Relaxed structures: Mg2Cd2HgTe5

One point defect at a time was put into Mg2Cd2HgTe5: Hg-on-Cd antisite; Te vacancy (next to 1 Cd, 1 Hg and 2 Mg). The perfect cell has 30 atoms. Its lattice was held, and the atoms relaxed.

Mg2Cd2HgTe5 (C2), relaxed in HSE06:
{"group": "C2", "cell": {"a": 14.561, "b": 6.523, "c": 10.304, "beta": 134.84}, "sites": [["Cd", "4c", 0.1997, 0.1005, 0.1006], ["Hg", "2b", 0, 0.1001, 0.5], ["Mg", "4c", 0.1007, 0.5988, 0.3006], ["Te", "2a", 0, 0.3572, 0], ["Te", "4c", 0.0979, 0.8469, 0.7996], ["Te", "4c", 0.2013, 0.3501, 0.5977]]}

A neutral Hg-on-Cd antisite in Mg2Cd2HgTe5 (C2), 30-atom cell, relaxed in HSE06:
30
Lattice="-7.2992 0 -7.2734 -7.3139 0 7.288 -0.0073 9.7851 7.2807" pbc="T T T"
Cd -8.037 0.655 -5.097
Te -8.769 2.265 -2.877
Cd -6.569 3.917 -2.17
Te -4.368 2.282 -1.415
Mg -9.504 0.649 -0.714
Te -7.306 5.59 0.007
Mg -5.111 0.64 0.73
Mg -12.413 3.906 0.731
Mg -5.113 7.168 0.729
Te -10.247 2.284 1.433
Te -2.94 5.547 1.421
Cd -8.045 3.916 2.184
Te -5.844 2.265 2.891
Te -13.151 5.523 2.895
Te -5.846 8.786 2.89
Hg -3.658 3.917 3.642
Hg -10.964 0.652 3.653
Hg -10.964 7.175 3.653
Te -8.774 5.524 4.406
Hg -6.577 0.654 5.113
Cd -6.577 7.179 5.113
Te -4.371 5.549 5.862
Te -11.678 8.805 5.87
Mg -9.512 3.904 6.565
Mg -2.2 7.169 6.564
Te -7.314 2.332 7.292
Te -7.316 8.855 7.287
Te -2.948 8.807 8.707
Cd -8.049 7.179 9.462
Te -8.784 8.786 11.684

A neutral Hg-on-Cd antisite in Mg2Cd2HgTe5 (C2), 30-atom cell, relaxed in PBEsol:
30
Lattice="-7.241 0 -7.2079 -7.2602 0 7.2271 -0.0096 9.7118 7.2175" pbc="T T T"
Cd -7.974 0.652 -5.044
Te -8.694 2.257 -2.857
Cd -6.52 3.889 -2.154
Te -4.345 2.269 -1.411
Mg -9.426 0.644 -0.706
Te -7.25 5.53 0.008
Mg -5.073 0.634 0.726
Mg -12.321 3.877 0.733
Mg -5.077 7.113 0.728
Te -10.159 2.271 1.434
Te -2.907 5.51 1.418
Cd -7.982 3.888 2.169
Te -5.806 2.258 2.872
Te -13.058 5.49 2.885
Te -5.813 8.727 2.877
Hg -10.884 0.644 3.624
Hg -3.631 3.888 3.61
Hg -10.879 7.118 3.626
Te -8.699 5.488 4.36
Hg -6.529 0.65 5.067
Cd -6.529 7.125 5.068
Te -4.35 5.51 5.804
Te -11.595 8.74 5.817
Mg -9.44 3.874 6.507
Mg -2.184 7.114 6.506
Te -7.263 2.299 7.236
Te -7.262 8.769 7.226
Te -2.917 8.744 8.642
Cd -7.988 7.126 9.386
Te -8.718 8.724 11.574

A neutral Hg-on-Cd antisite in Mg2Cd2HgTe5 (C2), 30-atom cell, relaxed in r2SCAN:
30
Lattice="-7.2994 0 -7.2665 -7.3174 0 7.2844 -0.009 9.7845 7.2755" pbc="T T T"
Cd -8.038 0.656 -5.091
Te -8.766 2.263 -2.871
Cd -6.571 3.917 -2.167
Te -4.371 2.287 -1.408
Mg -9.503 0.648 -0.71
Te -7.308 5.591 0.008
Mg -5.112 0.638 0.729
Mg -12.417 3.905 0.734
Mg -5.117 7.165 0.73
Te -10.249 2.288 1.429
Te -2.939 5.552 1.415
Cd -8.047 3.916 2.183
Te -5.849 2.265 2.885
Te -13.159 5.521 2.895
Te -5.855 8.782 2.889
Hg -3.659 3.918 3.639
Hg -10.969 0.652 3.652
Hg -10.967 7.175 3.654
Te -8.772 5.519 4.405
Hg -6.581 0.654 5.111
Cd -6.58 7.178 5.112
Te -4.375 5.552 5.864
Te -11.678 8.806 5.877
Mg -9.515 3.902 6.562
Mg -2.202 7.167 6.561
Te -7.32 2.336 7.294
Te -7.319 8.855 7.283
Te -2.948 8.81 8.697
Cd -8.051 7.178 9.455
Te -8.79 8.779 11.677

A neutral Te vacancy (next to 1 Cd, 1 Hg and 2 Mg) in Mg2Cd2HgTe5 (C2), 30-atom cell, relaxed in HSE06:
29
Lattice="-7.2992 0 -7.2734 -7.3139 0 7.288 -0.0073 9.7851 7.2807" pbc="T T T"
Cd -8.154 0.491 -5.265
Te -8.751 2.18 -2.998
Cd -6.542 3.894 -2.37
Te -4.354 2.243 -1.481
Mg -9.232 0.731 -0.704
Te -7.305 5.562 -0.127
Mg -4.998 0.522 0.646
Mg -5.103 6.962 0.78
Te -10.255 2.243 1.365
Te -2.869 5.466 1.374
Cd -8.089 4.001 2.143
Te -5.829 2.294 2.728
Te -5.842 8.739 2.767
Te -12.93 5.624 2.944
Hg -10.986 0.599 3.608
Hg -3.64 3.898 3.67
Te -8.912 5.583 4.317
Cd -7.064 1.008 4.836
Cd -6.616 7.03 4.971
Hg -11.073 7.942 5.336
Te -4.337 5.546 5.834
Mg -9.46 3.892 6.433
Mg -2.225 7.244 6.655
Te -7.253 8.741 7.212
Te -7.278 2.312 7.273
Mg -5.112 3.98 8.044
Te -3.05 8.632 8.892
Cd -7.901 7.022 9.424
Te -8.799 8.691 11.616

A neutral Te vacancy (next to 1 Cd, 1 Hg and 2 Mg) in Mg2Cd2HgTe5 (C2), 30-atom cell, relaxed in PBEsol:
29
Lattice="-7.241 0 -7.2079 -7.2602 0 7.2271 -0.0096 9.7118 7.2175" pbc="T T T"
Cd -8.088 0.49 -5.18
Te -8.681 2.163 -2.95
Cd -6.502 3.863 -2.307
Te -4.327 2.222 -1.456
Mg -9.349 0.536 -0.793
Te -7.23 5.534 -0.109
Mg -4.979 7.007 0.603
Mg -4.991 0.509 0.666
Mg -12.292 3.974 0.827
Te -10.158 2.194 1.316
Te -2.816 5.458 1.376
Cd -8.03 3.95 2.105
Te -5.789 2.3 2.73
Te -5.79 8.662 2.708
Te -12.779 5.646 3.022
Hg -10.911 0.608 3.559
Hg -3.593 3.889 3.637
Te -8.865 5.555 4.253
Cd -7.016 1.011 4.82
Cd -6.563 6.98 4.902
Hg -10.952 7.82 5.084
Te -4.318 5.52 5.797
Mg -9.379 3.865 6.39
Mg -2.219 7.2 6.66
Te -7.226 8.649 7.136
Te -7.212 2.293 7.255
Te -3.059 8.555 8.946
Cd -7.814 6.988 9.373
Te -8.742 8.633 11.544

A neutral Te vacancy (next to 1 Cd, 1 Hg and 2 Mg) in Mg2Cd2HgTe5 (C2), 30-atom cell, relaxed in r2SCAN:
29
Lattice="-7.2994 0 -7.2665 -7.3174 0 7.2844 -0.009 9.7845 7.2755" pbc="T T T"
Cd -8.155 0.493 -5.256
Te -8.753 2.17 -2.985
Cd -6.548 3.887 -2.357
Te -4.355 2.245 -1.463
Mg -9.307 0.664 -0.734
Te -7.299 5.564 -0.119
Mg -5.016 0.517 0.653
Mg -5.085 6.988 0.735
Mg -12.404 3.98 0.792
Te -10.25 2.23 1.347
Te -2.864 5.481 1.365
Cd -8.089 3.991 2.146
Te -5.827 2.294 2.734
Te -5.839 8.737 2.75
Te -12.92 5.634 2.971
Hg -10.982 0.605 3.613
Hg -3.63 3.914 3.675
Te -8.927 5.585 4.31
Cd -7.058 1.001 4.84
Cd -6.624 7.028 4.954
Hg -11.082 7.98 5.285
Te -4.347 5.558 5.845
Mg -9.457 3.891 6.434
Mg -2.225 7.24 6.67
Te -7.271 8.738 7.198
Te -7.272 2.315 7.277
Te -3.062 8.633 8.912
Cd -7.892 7.021 9.419
Te -8.793 8.68 11.622
